Ni2Si2O7 (C2/m)

The starting structure is that of Mg2P2O7 (C2/m), with Mg replaced by Ni, and P replaced by Si.

VASP relaxed the atoms and the lattice in PBE+U, with PBE PAW potentials (O, Si, Ni_pv), a 520 eV cutoff, Gaussian smearing of 0.05 eV, U = 6.2 eV on Ni d and 5×5×5 k-points along the computed cell's own vectors. r2SCAN was run once at that geometry, with no U, from the same starting spins. The spins are collinear and spin–orbit coupling is left out, so no moment has an orbital part. An atom's moment is the part within a sphere round it, so the atoms' moments needn't add up to the cell's. In a test, such moments on V to Ni lay typically 0.2 to 0.4 μB from measured ordered moments. In a test, a search of spin orders like the one below ended with antiparallel spins for three in four known antiferromagnets, and with parallel ones for seven in eight ferromagnets.

Computing times, on virtual CPUs of a shared server
Method | k-points | Work | Runs | Total CPU time
PBE+U (VASP) | 5×5×5 | 1 cell of 11 atoms, relaxed | 18 | 5.6 h
r2SCAN (VASP) | 5×5×5 | 1 cell of 11 atoms, fixed geometry | 1 | 18 min
A total includes any relaxation, mostly from another method's geometry, and further runs for band edges, spin states, other properties or references, whose cells and meshes can differ.

In a metal, r2SCAN tends to overstate moments. The PBE+U formation energy is against the pure elements, each relaxed by the same method but with no U on Ni. It includes the fitted corrections of Wang et al. (2021) that the Materials Project uses: −0.687 eV for each O and −2.541 eV for each Ni. In a test on known compounds, such values lay typically 0.05 eV per atom from measured enthalpies, and over 0.18 in one case of ten. It doesn't show whether the crystal is stable against other compounds.

Property | Method and value
Net spin moment of the 11-atom cell | PBE+U gives 2.00 μB, r2SCAN gives 2.00 μB
Formation energy | PBE+U gives −2.088 eV/atom
Volume | PBE+U gives 10.74 Å³ per atom

In PBE+U the state given has parallel spins, and no gap or one of under 0.1 eV. Its spins started with sizes of 3 μB on Ni. The crystal was first relaxed from a start with parallel spins, and two other patterns of signs were then tried at that geometry. The first state is the one given. The nearest other had antiparallel spins that cancel, and lay 15 meV per atom of Ni above it. An order that wasn't tried may lie lower. The relaxation kept the symmetry of the atoms and their starting spins. Any distortions of under 0.02 Å were then averaged out.

The crystal is monoclinic, C2/m (No. 12), with a = 5.860 Å, b = 8.547 Å, c = 4.786 Å, β = 99.9°. These and the sites are of the conventional cell, and the computed one has 11 atoms.

Element | Site | Position | Spin moment in PBE+U (μB) | Spin moment in r2SCAN (μB)
O | 8j | 0.2632, 0.3339, 0.2884 | −0.16 | −0.06
O | 2a | 0, 0, 0 | −0.15 | −0.08
O | 4i | 0.4193, 0, 0.2194 | −0.14 | −0.02
Si | 4i | 0.7498, 0, 0.1073 | 0.02 | 0.01
Ni | 4h | 0, 0.3147, 1/2 | 1.59 | 1.19